Hexagonal TiAuZn from first principles

TiAuZn was modelled from TiRhZn (P-3m1) by replacing Rh by Au.

Method
Our DFT code relaxed the cell in r2SCAN, with our DFT code's soft PAW datasets, plane waves to 500 eV, Gaussian smearing of 0.1 eV. A copy was also relaxed with PBEsol (our DFT code).

Computing times, on virtual CPUs of a shared AMD EPYC server
Method | k-points | One run
r2SCAN (our DFT code) | 10×10×7 | 39 s on 1 CPU
PBEsol (our DFT code) | 10×10×7 | 21 s on 1 CPU
MS2 (GPAW) | 10×10×7 | not given
TM (VASP) | 10×10×7 | not given
HSE06 (our DFT code) | 8×8×6 | 60 s on 4 CPUs
One run is the wall time to compute the 6-atom cell from scratch, at fixed geometry with those k-points, plus any analysis of its bands, orbitals and charges, which differs between methods.

The plasma energy is the unscreened one, from the bands' slopes on the Fermi surface, which was sampled on a fine grid of its own, and not on the k-mesh. It is not the plasmon's energy, which is shifted by transitions between bands. Among metals that have been measured, Drude fits to optical data mostly come within 10% of such values for simple and noble metals. They are up to about 40% lower for transition metals and their compounds, and lower still for strongly correlated ones. The mean over directions is a root mean square, and can be far from the value in any one direction: here the values in the basal plane and along c differ by a factor of up to 1.7. Spin-orbit coupling can matter with Au: in tests on metals with 5d elements, it lowered the plasma energy by 5% typically and 17% at most. The resistivity is only the part that phonons cause in a perfect, ordered crystal, by the Boltzmann equation with harmonic phonons and no thermal expansion. In tests, half of 74 compounds measured 1.1 to 2 times r2SCAN's value, or 1.2 to 2.1 times PBEsol's, in part from their defects. A quarter measured more, carbides often several times as much, and a few about a third less than was computed. Spin-orbit coupling is left out, and can matter with Au: in tests with Ta, W, Re, Ir and Pt, leaving it out put the resistivity 4 to 36% low. The mean over directions is the inverse of the mean conductivity, and is near a polycrystal's value.

Structure
The crystal is hexagonal (P63/mmc). Its primitive cell in fractional coordinates:
a, b, c = 4.514, 4.514, 5.469 Å; α, β, γ = 90°, 90°, 120°
Ti 0.3333 0.6667 0.25
Ti 0.6667 0.3333 0.75
Zn 0 0 0
Zn 0 0 0.5
Au 0.3333 0.6667 0.75
Au 0.6667 0.3333 0.25

Stability
At 0 K, r2SCAN finds no imaginary vibration in a supercell of 192 atoms, though the machine-learned potential MACE-MPA-0 finds it unstable, with imaginary vibration at the zone centre (down to 50i cm⁻¹).

Properties
Property | Method and value
Formation energy (eV/atom) | r2SCAN gives −0.368, PBEsol gives −0.358
Volume per atom (Å³) | r2SCAN gives 16.08, PBEsol gives 15.78
Resistivity from phonons at 300 K (mean over directions), in μΩ cm | r2SCAN gives 33.2, PBEsol gives 31.2
Drude plasma energy (mean over directions), in eV | r2SCAN gives 3.97, PBEsol gives 3.86

It has no band gap in r2SCAN, and the states at the Fermi level are mainly Ti d. It has none in HSE06 either.